V2RuFe (P4/mmm)

The starting structure is that of VRu (P4/mmm), with half of the Ru replaced by Fe in one ordered arrangement.

How was it computed?
The geometry is from PBEsol (Quantum ESPRESSO, 40 Ry cutoff) under symmetry constraints. Values from the machine-learned potential SevenNet-l3i5 follow a separate relaxation.

Computing times, on virtual CPUs of a shared server
Method | k-points | One run
PBEsol (Quantum ESPRESSO) | 13×13×7 | 52 s on 8 CPUs
SevenNet-l3i5 | n/a | under 1 s on 1 CPU
One run is the wall time to compute the 4-atom cell from scratch, at fixed geometry with those k-points, plus any analysis of its bands, orbitals and charges, which differs between methods.

The density of states is a broadened average over interpolated bands, and can be 20% or more from the value at the Fermi level itself. The Fermi velocity is from interpolated bands, which at times puts it 10 to 20% too low. Bulk V2RuFe was computed with parallel spins. At its relaxed geometry under PBEsol, the lower of two antiparallel starts ends within 15 meV per magnetic atom, so the true order is left open.

What does the calculation predict?
Property | Method and value
Formation energy (eV/atom) | PBEsol gives −0.201, SevenNet-l3i5 gives −0.246
Spin moment per atom (μB) | PBEsol gives 0.30
Volume per atom (Å³) | PBEsol gives 12.33, SevenNet-l3i5 gives 12.76
Bulk modulus (GPa) | SevenNet-l3i5 gives 275
Density of states at E_F (states/eV per atom) | PBEsol gives 1.24
Highest phonon at Γ (cm⁻¹) | PBEsol gives 302, SevenNet-l3i5 gives 290
Mean Fermi velocity (10⁵ m/s) | PBEsol gives 2.2

It has no band gap in PBEsol, and the states at the Fermi level are mainly V d and Fe d.

What is known of its stability?
At 0 K, PBEsol finds no imaginary vibration at the zone centre, though SevenNet-l3i5 finds it unstable, with imaginary vibration in a supercell of 16 atoms (down to 87i cm⁻¹).

Where are the atoms?
{"space_group": "P4/mmm (No. 123)", "abc_angstrom": [2.923, 2.923, 5.771], "angles": [90, 90, 90], "sites": [["V", "2h", 0.5, 0.5, 0.2356], ["Fe", "1a", 0, 0, 0], ["Ru", "1b", 0, 0, 0.5]]}